Computed properties of PbHg2S3 (P3m1)

PbHg2S3 was modelled from PbCd2S3 (P3m1; itself made from CdS by substitution) by replacing Cd by Hg.

Method
Structure relaxed by HSE06 in the program VASP. Relaxed separately: r2SCAN (VASP), the machine-learned potential MACE-MPA-0 and MS0 (VASP).

Computing times, on virtual CPUs of a shared Intel Xeon server
Method | k-points | One run
HSE06 (VASP) | 5×5×2 | not given
r2SCAN (VASP) | 7×7×2 | not given
GLLB-SC (GPAW) | 7×7×2 | 45 s on 2 CPUs
MS0 (VASP) | 7×7×2 | not given
DD-PBE0 (VASP) | 4×4×1 | not given
MACE-MPA-0 | n/a | under 1 s on 1 CPU
One run is the wall time to compute the 6-atom cell from scratch, at fixed geometry with those k-points, plus any analysis of its bands, orbitals and charges, which differs between methods. One run of DD-PBE0 (VASP) leaves out the run for its permittivity. Semilocal runs correct the energies, forces and stresses of HSE06 (VASP) for a coarse k-mesh, and a single run's time leaves them out.

A machine-learned potential finds that this structure, once disturbed, distorts and gains at least 51 meV per atom. Spin-orbit coupling is left out of the properties listed below, though the crystal holds Hg and Pb. The formation energy's elemental references include the S8 molecule. MS0 is the first meta-GGA “made simple”. MS0 typically makes a semiconductor's gap 0.6 eV too narrow. The HSE06 k-mesh is coarse, which can put its gap about 0.05 eV off.

Properties
Method | Band gap (eV) | Formation energy (eV/atom) | Volume per atom (Å³) | Harmonic-mean electron mass (m_e)
HSE06 | 1.27 | −0.241 | 29.03 | 0.201
r2SCAN | 0.73 | −0.261 | 29.01 | 0.160
MACE-MPA-0 | n/a | −0.192 | 29.94 | n/a
MS0 | 0.63 | −0.182 | 28.95 | n/a

In HSE06 the conduction edge is mainly Hg s and S s.

Stability
At 0 K, MACE-MPA-0 finds a vibration that is very soft or unstable.

Structure
data_PbHg2S3
_symmetry_space_group_name_H-M 'P3m1'
_symmetry_Int_Tables_number 156
_cell_length_a 4.229
_cell_length_b 4.229
_cell_length_c 11.246
_cell_angle_alpha 90
_cell_angle_beta 90
_cell_angle_gamma 120
loop_
_atom_site_label
_atom_site_fract_x
_atom_site_fract_y
_atom_site_fract_z
S1 0 0 0.7485
S2 0.6667 0.3333 0.4473
S3 0.3333 0.6667 0.0524
Hg1 0 0 0.9852
Hg2 0.6667 0.3333 0.6856
Pb1 0.3333 0.6667 0.331

Hg has 4 S at 2.54 to 2.68 Å; Pb has 4 S at 2.77 to 3.13 Å.